Relaxed structures: YNi4ZnSn2

Films of YNi4ZnSn2 with (11-20) faces were cut to different thicknesses. Each has the bulk's composition, and bare surfaces. Indices refer to the conventional cell of the ordered crystal (R-3m). The in-plane lattice was held at the bulk's, and all atoms relaxed.

YNi4ZnSn2 (R-3m), relaxed in PBEsol:
{"group": "R-3m", "cell": {"a": 4.21, "c": 24.245}, "sites": [["Ni", "6c", 0, 0, 0.134], ["Ni", "6c", 0, 0, 0.4018], ["Sn", "6c", 0, 0, 0.2439], ["Y", "3a", 0, 0, 0], ["Zn", "3b", 0, 0, 0.5]]}

YNi4ZnSn2 (R-3m), relaxed in r2SCAN+rVV10:
{"group": "R-3m", "cell": {"a": 4.205, "c": 24.527}, "sites": [["Ni", "6c", 0, 0, 0.1348], ["Ni", "6c", 0, 0, 0.4034], ["Sn", "6c", 0, 0, 0.2434], ["Y", "3a", 0, 0, 0], ["Zn", "3b", 0, 0, 0.5]]}

The (11-20) surface of YNi4ZnSn2 (R-3m), 4.2 Å film, relaxed in r2SCAN:
16
Lattice="8.5857 0.0358 0 -2.1005 6.9957 0 0 0 15.1042" pbc="T T F"
Sn 1.939 1.844 6.215
Sn 4.546 5.187 6.215
Zn 4.293 0.018 6.417
Ni 6.5 0.79 6.692
Ni 4.488 2.561 6.726
Ni 1.998 4.47 6.726
Ni -0.014 6.241 6.692
Y -1.05 3.498 6.835
Y 0 0 8.269
Ni 3.048 0.973 8.378
Ni 1.036 2.743 8.412
Ni 5.449 4.288 8.412
Ni 3.437 6.059 8.378
Zn 3.243 3.516 8.687
Sn 5.596 1.689 8.889
Sn 0.889 5.342 8.889

The (11-20) surface of YNi4ZnSn2 (R-3m), 4.2 Å film, relaxed in PBEsol:
16
Lattice="8.4393 -0.0042 0 -2.0972 6.9848 0 0 0 15.1042" pbc="T T F"
Sn 1.875 1.841 6.223
Sn 4.467 5.14 6.223
Zn 4.22 -0.002 6.427
Ni 6.437 0.756 6.68
Ni 4.432 2.528 6.724
Ni 1.91 4.452 6.724
Ni -0.095 6.224 6.68
Y -1.049 3.492 6.789
Y 0 0 8.315
Ni 2.959 0.96 8.38
Ni 0.954 2.732 8.425
Ni 5.388 4.249 8.425
Ni 3.383 6.021 8.38
Zn 3.171 3.49 8.677
Sn 5.515 1.647 8.881
Sn 0.827 5.333 8.881

The (11-20) surface of YNi4ZnSn2 (R-3m), 4.2 Å film, relaxed in r2SCAN+rVV10:
16
Lattice="8.5284 0.0258 0 -2.0945 6.9758 0 0 0 15.1042" pbc="T T F"
Sn 1.917 1.828 6.217
Sn 4.517 5.173 6.217
Zn 4.264 0.013 6.406
Ni 6.463 0.788 6.691
Ni 4.449 2.556 6.728
Ni 1.985 4.445 6.728
Ni -0.029 6.214 6.691
Y -1.047 3.488 6.81
Y 0 0 8.295
Ni 3.033 0.957 8.376
Ni 1.018 2.726 8.413
Ni 5.416 4.276 8.413
Ni 3.401 6.044 8.376
Zn 3.217 3.501 8.698
Sn 5.565 1.685 8.887
Sn 0.869 5.316 8.887

The (11-20) surface of YNi4ZnSn2 (R-3m), 6.3 Å film, relaxed in r2SCAN:
24
Lattice="8.5857 0.0358 0 -2.1005 6.9957 0 0 0 17.2084" pbc="T T F"
Sn 1.88 1.877 6.343
Sn 4.605 5.154 6.343
Zn 4.293 0.018 6.461
Ni 6.569 0.684 6.528
Ni -0.084 6.347 6.528
Ni 4.409 2.589 6.663
Y -1.05 3.498 6.71
Ni 2.076 4.442 6.663
Y 0 0 8.604
Ni 3.116 1.031 8.604
Sn 5.724 1.669 8.604
Ni 0.962 2.781 8.604
Zn 3.243 3.516 8.604
Ni 5.523 4.251 8.604
Sn 0.761 5.362 8.604
Ni 3.369 6.001 8.604
Ni 4.409 2.589 10.545
Y -1.05 3.498 10.499
Ni 2.076 4.442 10.545
Zn 4.293 0.018 10.747
Ni 6.569 0.684 10.68
Ni -0.084 6.347 10.68
Sn 1.88 1.877 10.865
Sn 4.605 5.154 10.865

The (11-20) surface of YNi4ZnSn2 (R-3m), 6.3 Å film, relaxed in PBEsol:
24
Lattice="8.4393 -0.0042 0 -2.0972 6.9848 0 0 0 17.2084" pbc="T T F"
Sn 1.817 1.86 6.341
Sn 4.525 5.12 6.341
Zn 4.22 -0.002 6.457
Ni 6.514 0.657 6.535
Ni -0.172 6.323 6.535
Ni 4.342 2.56 6.665
Y -1.049 3.492 6.691
Ni 2 4.42 6.665
Y 0 0 8.604
Ni 3.018 1.01 8.604
Sn 5.631 1.634 8.604
Ni 0.9 2.766 8.604
Zn 3.171 3.49 8.604
Ni 5.442 4.214 8.604
Sn 0.711 5.347 8.604
Ni 3.324 5.971 8.604
Ni 4.342 2.56 10.544
Y -1.049 3.492 10.517
Ni 2 4.42 10.544
Ni 6.514 0.657 10.674
Ni -0.172 6.323 10.674
Zn 4.22 -0.002 10.751
Sn 1.817 1.86 10.867
Sn 4.525 5.12 10.867

The (11-20) surface of YNi4ZnSn2 (R-3m), 6.3 Å film, relaxed in r2SCAN+rVV10:
24
Lattice="8.5284 0.0258 0 -2.0945 6.9758 0 0 0 17.2084" pbc="T T F"
Sn 1.86 1.866 6.344
Sn 4.574 5.135 6.344
Zn 4.264 0.013 6.47
Ni 6.539 0.681 6.527
Ni -0.105 6.32 6.527
Ni 4.383 2.576 6.667
Y -1.047 3.488 6.692
Ni 2.051 4.425 6.667
Y 0 0 8.604
Ni 3.087 1.02 8.604
Sn 5.692 1.659 8.604
Ni 0.949 2.767 8.604
Zn 3.217 3.501 8.604
Ni 5.484 4.234 8.604
Sn 0.742 5.342 8.604
Ni 3.347 5.981 8.604
Ni 4.383 2.576 10.541
Y -1.047 3.488 10.516
Ni 2.051 4.425 10.541
Zn 4.264 0.013 10.738
Ni 6.539 0.681 10.681
Ni -0.105 6.32 10.681
Sn 1.86 1.866 10.864
Sn 4.574 5.135 10.864

The (11-20) surface of YNi4ZnSn2 (R-3m), 8.4 Å film, relaxed in r2SCAN:
32
Lattice="8.5857 0.0358 0 -2.1005 6.9957 0 0 0 19.3125" pbc="T T F"
Sn 1.961 1.811 6.275
Sn 4.524 5.22 6.275
Zn 4.293 0.018 6.481
Ni 6.532 0.769 6.548
Ni -0.047 6.262 6.548
Y -1.05 3.498 6.62
Ni 4.428 2.63 6.731
Ni 2.058 4.401 6.731
Y 0 0 8.439
Ni 0.977 2.769 8.446
Ni 5.508 4.262 8.446
Ni 3.204 0.992 8.587
Ni 3.281 6.039 8.587
Sn 5.809 1.735 8.698
Zn 3.243 3.516 8.698
Sn 0.677 5.296 8.698
Zn 4.293 0.018 10.615
Sn 1.727 1.798 10.615
Sn 4.758 5.233 10.615
Ni 4.331 2.542 10.726
Ni 2.154 4.49 10.726
Ni 6.558 0.764 10.867
Y -1.05 3.498 10.873
Ni -0.073 6.267 10.867
Ni 3.108 0.903 12.582
Ni 3.377 6.128 12.582
Y 0 0 12.693
Ni 1.004 2.765 12.764
Zn 3.243 3.516 12.832
Ni 5.482 4.267 12.764
Sn 5.575 1.723 13.038
Sn 0.911 5.309 13.038

The (11-20) surface of YNi4ZnSn2 (R-3m), 8.4 Å film, relaxed in PBEsol:
32
Lattice="8.4393 -0.0042 0 -2.0972 6.9848 0 0 0 19.3125" pbc="T T F"
Sn 1.9 1.803 6.293
Sn 4.442 5.177 6.293
Zn 4.22 -0.002 6.476
Ni 6.472 0.732 6.55
Y -1.049 3.492 6.589
Ni -0.129 6.249 6.55
Ni 4.37 2.595 6.73
Ni 1.972 4.385 6.73
Y 0 0 8.458
Ni 0.899 2.754 8.456
Ni 5.443 4.227 8.456
Ni 3.119 0.965 8.596
Ni 3.223 6.015 8.596
Sn 5.723 1.702 8.693
Zn 3.171 3.49 8.689
Sn 0.619 5.278 8.693
Zn 4.22 -0.002 10.624
Sn 1.668 1.786 10.62
Sn 4.674 5.194 10.62
Ni 4.272 2.523 10.717
Ni 2.07 4.458 10.717
Ni 6.492 0.734 10.856
Y -1.049 3.492 10.854
Ni -0.15 6.246 10.856
Ni 3.021 0.893 12.582
Ni 3.321 6.088 12.582
Y 0 0 12.724
Ni 0.919 2.756 12.762
Zn 3.171 3.49 12.837
Ni 5.423 4.224 12.762
Sn 5.491 1.685 13.019
Sn 0.851 5.296 13.019

The (11-20) surface of YNi4ZnSn2 (R-3m), 8.4 Å film, relaxed in r2SCAN+rVV10:
32
Lattice="8.5284 0.0258 0 -2.0945 6.9758 0 0 0 19.3125" pbc="T T F"
Sn 1.934 1.805 6.283
Sn 4.5 5.197 6.283
Zn 4.264 0.013 6.488
Ni 6.502 0.758 6.547
Ni -0.068 6.243 6.547
Y -1.047 3.488 6.606
Ni 4.394 2.617 6.736
Ni 2.04 4.385 6.736
Y 0 0 8.459
Ni 0.959 2.759 8.457
Ni 5.475 4.243 8.457
Ni 3.169 0.983 8.59
Ni 3.265 6.019 8.59
Sn 5.771 1.722 8.692
Zn 3.217 3.501 8.703
Sn 0.663 5.279 8.692
Zn 4.264 0.013 10.61
Sn 1.711 1.791 10.621
Sn 4.723 5.21 10.621
Ni 4.312 2.531 10.722
Ni 2.122 4.471 10.722
Ni 6.523 0.755 10.856
Y -1.047 3.488 10.854
Ni -0.089 6.247 10.856
Ni 3.087 0.897 12.576
Ni 3.347 6.105 12.576
Y 0 0 12.706
Ni 0.979 2.755 12.765
Zn 3.217 3.501 12.825
Ni 5.455 4.246 12.765
Sn 5.547 1.709 13.029
Sn 0.887 5.292 13.029

The (11-20) surface of YNi4ZnSn2 (R-3m), 10.5 Å film, relaxed in r2SCAN:
40
Lattice="8.5857 0.0358 0 -2.1005 6.9957 0 0 0 21.4167" pbc="T T F"
Sn 1.96 1.8 6.315
Sn 4.526 5.232 6.315
Ni 6.538 0.775 6.496
Ni -0.053 6.256 6.496
Zn 4.293 0.018 6.553
Y -1.05 3.498 6.645
Ni 4.404 2.635 6.717
Ni 2.081 4.396 6.717
Y 0 0 8.437
Ni 0.974 2.788 8.486
Ni 5.511 4.243 8.486
Sn 5.757 1.709 8.641
Sn 0.728 5.322 8.641
Ni 3.147 1 8.693
Zn 3.243 3.516 8.688
Ni 3.338 6.031 8.693
Zn 4.293 0.018 10.708
Ni 6.599 0.66 10.708
Sn 1.653 1.836 10.708
Ni 4.313 2.554 10.708
Y -1.05 3.498 10.708
Ni 2.172 4.477 10.708
Sn 4.832 5.195 10.708
Ni -0.114 6.372 10.708
Ni 3.147 1 12.723
Zn 3.243 3.516 12.729
Ni 3.338 6.031 12.723
Sn 5.757 1.709 12.775
Sn 0.728 5.322 12.775
Ni 0.974 2.788 12.931
Ni 5.511 4.243 12.931
Y 0 0 12.98
Ni 4.404 2.635 14.7
Ni 2.081 4.396 14.7
Y -1.05 3.498 14.772
Zn 4.293 0.018 14.864
Ni 6.538 0.775 14.921
Ni -0.053 6.256 14.921
Sn 1.96 1.8 15.102
Sn 4.526 5.232 15.102

The (11-20) surface of YNi4ZnSn2 (R-3m), 10.5 Å film, relaxed in PBEsol:
40
Lattice="8.4393 -0.0042 0 -2.0972 6.9848 0 0 0 21.4167" pbc="T T F"
Sn 1.901 1.789 6.324
Sn 4.441 5.192 6.324
Zn 4.22 -0.002 6.549
Ni 6.471 0.744 6.51
Ni -0.129 6.237 6.51
Y -1.049 3.492 6.621
Ni 4.346 2.603 6.719
Ni 1.996 4.378 6.719
Y 0 0 8.437
Ni 0.903 2.771 8.491
Ni 5.439 4.21 8.491
Ni 3.06 0.978 8.697
Sn 5.665 1.677 8.651
Zn 3.171 3.49 8.684
Sn 0.677 5.303 8.651
Ni 3.282 6.002 8.697
Zn 4.22 -0.002 10.708
Ni 6.546 0.64 10.708
Sn 1.592 1.818 10.708
Ni 4.236 2.53 10.708
Y -1.049 3.492 10.708
Ni 2.106 4.451 10.708
Sn 4.75 5.163 10.708
Ni -0.204 6.34 10.708
Ni 3.06 0.978 12.72
Zn 3.171 3.49 12.733
Ni 3.282 6.002 12.72
Sn 5.665 1.677 12.765
Sn 0.677 5.303 12.765
Ni 0.903 2.771 12.926
Ni 5.439 4.21 12.926
Y 0 0 12.98
Ni 4.346 2.603 14.697
Ni 1.996 4.378 14.697
Y -1.049 3.492 14.796
Zn 4.22 -0.002 14.868
Ni 6.471 0.744 14.907
Ni -0.129 6.237 14.907
Sn 1.901 1.789 15.093
Sn 4.441 5.192 15.093

The (11-20) surface of YNi4ZnSn2 (R-3m), 10.5 Å film, relaxed in r2SCAN+rVV10:
40
Lattice="8.5284 0.0258 0 -2.0945 6.9758 0 0 0 21.4167" pbc="T T F"
Sn 1.936 1.792 6.322
Sn 4.498 5.209 6.322
Ni 6.505 0.767 6.501
Ni -0.072 6.234 6.501
Zn 4.264 0.013 6.561
Y -1.047 3.488 6.632
Ni 4.375 2.622 6.724
Ni 2.059 4.38 6.724
Y 0 0 8.447
Ni 0.957 2.776 8.493
Ni 5.476 4.226 8.493
Sn 5.721 1.698 8.645
Sn 0.712 5.304 8.645
Ni 3.12 0.991 8.696
Zn 3.217 3.501 8.694
Ni 3.314 6.011 8.696
Zn 4.264 0.013 10.708
Ni 6.567 0.655 10.708
Sn 1.64 1.827 10.708
Ni 4.289 2.541 10.708
Y -1.047 3.488 10.708
Ni 2.145 4.46 10.708
Sn 4.794 5.175 10.708
Ni -0.133 6.347 10.708
Ni 3.12 0.991 12.721
Zn 3.217 3.501 12.723
Ni 3.314 6.011 12.721
Sn 5.721 1.698 12.772
Sn 0.712 5.304 12.772
Ni 0.957 2.776 12.923
Ni 5.476 4.226 12.923
Y 0 0 12.969
Ni 4.375 2.622 14.693
Ni 2.059 4.38 14.693
Y -1.047 3.488 14.785
Zn 4.264 0.013 14.855
Ni 6.505 0.767 14.915
Ni -0.072 6.234 14.915
Sn 1.936 1.792 15.095
Sn 4.498 5.209 15.095
